Relaxed structures: Au5InGe

In Au5InGe, one In atom in 4 was replaced by Si, Zn or Sn. All runs used one cell of 28 atoms, in which the atoms and the lattice relaxed.

Au5InGe (P4/mmm), relaxed in PBEsol:
{"group": "P4/mmm", "cell": {"a": 4.338, "c": 6.821}, "sites": [["Au", "1a", 0, 0, 0], ["Au", "4i", 0, 0.5, 0.2827], ["Ge", "1b", 0, 0, 0.5], ["In", "1c", 0.5, 0.5, 0]]}

Si substituting for In in Au5InGe (P4/mmm), 1 in 4, relaxed in r2SCAN:
{"group": "I4/mmm", "cell": {"a": 8.911, "c": 13.23}, "sites": [["Au", "8h", 0.2249, 0.2249, 0], ["Au", "16n", 0, 0.2317, 0.3756], ["Au", "16n", 0, 0.2675, 0.1511], ["Ge", "8f", 0.25, 0.25, 0.25], ["In", "2a", 0, 0, 0], ["In", "4c", 0, 0.5, 0], ["Si", "2b", 0, 0, 0.5]]}

Si substituting for In in Au5InGe (P4/mmm), 1 in 4, relaxed in PBEsol:
{"group": "I4/mmm", "cell": {"a": 8.757, "c": 13.306}, "sites": [["Au", "8h", 0.2331, 0.2331, 0.5], ["Au", "16n", 0, 0.2342, 0.1293], ["Au", "16n", 0, 0.2601, 0.352], ["Ge", "8f", 0.25, 0.25, 0.25], ["In", "2b", 0, 0, 0.5], ["In", "4c", 0, 0.5, 0], ["Si", "2a", 0, 0, 0]]}

Zn substituting for In in Au5InGe (P4/mmm), 1 in 4, relaxed in r2SCAN:
{"group": "I4/mmm", "cell": {"a": 8.718, "c": 13.684}, "sites": [["Au", "8h", 0.2464, 0.2464, 0.5], ["Au", "16n", 0, 0.2374, 0.1367], ["Au", "16n", 0, 0.2551, 0.3569], ["Ge", "8f", 0.25, 0.25, 0.25], ["In", "2b", 0, 0, 0.5], ["In", "4c", 0, 0.5, 0], ["Zn", "2a", 0, 0, 0]]}

Zn substituting for In in Au5InGe (P4/mmm), 1 in 4, relaxed in PBEsol:
{"group": "I4/mmm", "cell": {"a": 8.647, "c": 13.563}, "sites": [["Au", "8h", 0.2477, 0.2477, 0], ["Au", "16n", 0, 0.2383, 0.3627], ["Au", "16n", 0, 0.2541, 0.1426], ["Ge", "8f", 0.25, 0.25, 0.25], ["In", "2a", 0, 0, 0], ["In", "4c", 0, 0.5, 0], ["Zn", "2b", 0, 0, 0.5]]}

Sn substituting for In in Au5InGe (P4/mmm), 1 in 4, relaxed in r2SCAN:
{"group": "I4/mmm", "cell": {"a": 8.764, "c": 13.783}, "sites": [["Au", "8h", 0.2435, 0.2435, 0], ["Au", "16n", 0, 0.2496, 0.1436], ["Au", "16n", 0, 0.2536, 0.3603], ["Ge", "8f", 0.25, 0.25, 0.25], ["In", "2a", 0, 0, 0], ["In", "4c", 0, 0.5, 0], ["Sn", "2b", 0, 0, 0.5]]}

Sn substituting for In in Au5InGe (P4/mmm), 1 in 4, relaxed in PBEsol:
{"group": "I4/mmm", "cell": {"a": 8.683, "c": 13.687}, "sites": [["Au", "8h", 0.2457, 0.2457, 0.5], ["Au", "16n", 0, 0.2492, 0.3571], ["Au", "16n", 0, 0.2534, 0.1405], ["Ge", "8f", 0.25, 0.25, 0.25], ["In", "2b", 0, 0, 0.5], ["In", "4c", 0, 0.5, 0], ["Sn", "2a", 0, 0, 0]]}
